Monoclinic Ca2Br3Cl from first principles

Ca2Br3Cl was derived from CaBr2 (Pnnm) by replacing 25% of the Br by Cl in an ordered pattern.

How was it computed?
Structure relaxed by PBEsol in the program VASP. Also run on that structure: MS2 (GPAW). Relaxed separately: the machine-learned potential PET-OMat-S.

Computing times, on virtual CPUs of a shared AMD EPYC server
Method | k-points | One run
PBEsol (VASP) | 4×4×6 | not given
MS2 (GPAW) | 4×4×6 | 5.7 min on 4 CPUs
PET-OMat-S | n/a | under 1 s on 1 CPU
One run is the wall time to compute the 6-atom cell from scratch, at fixed geometry with those k-points, plus any analysis of its bands, orbitals and charges, which differs between methods.

The formation energy's elemental references include the Br2 molecule.

Where are the atoms?
The crystal is monoclinic (Pm). Its primitive cell in fractional coordinates:
a, b, c = 6.436, 6.747, 4.257 Å; α, β, γ = 90°, 90°, 92.04°
Ca 0.0047 0.0085 0
Ca 0.4855 0.4916 0.5
Cl 0.2693 0.3353 0
Br 0.7359 0.6576 0
Br 0.764 0.165 0.5
Br 0.2405 0.842 0.5

What does the calculation predict?
Property | Method and value
Band gap (eV) | PBEsol gives 4.48, MS2 gives 5.20
Formation energy (eV/atom) | PBEsol gives −2.243, PET-OMat-S gives −2.284
Volume per atom (Å³) | PBEsol gives 30.79, PET-OMat-S gives 33.04
Mean static permittivity | PBEsol gives 7.5
Bulk modulus (GPa) | PBEsol gives 22
Harmonic-mean electron mass (m_e) | PBEsol gives 0.706
Long-wavelength refractive index | PBEsol gives 1.79
Shear modulus (GPa) | PBEsol gives 11
Debye temperature from elasticity (K) | PBEsol gives 194

In PBEsol the gap is direct; the valence edge is mainly Br p; the conduction edge is mainly Ca d.

What is known of its stability?
At 0 K, PBEsol finds no imaginary vibration at the zone centre, though PET-OMat-S finds it unstable, with imaginary vibration at the zone centre (down to 28i cm⁻¹).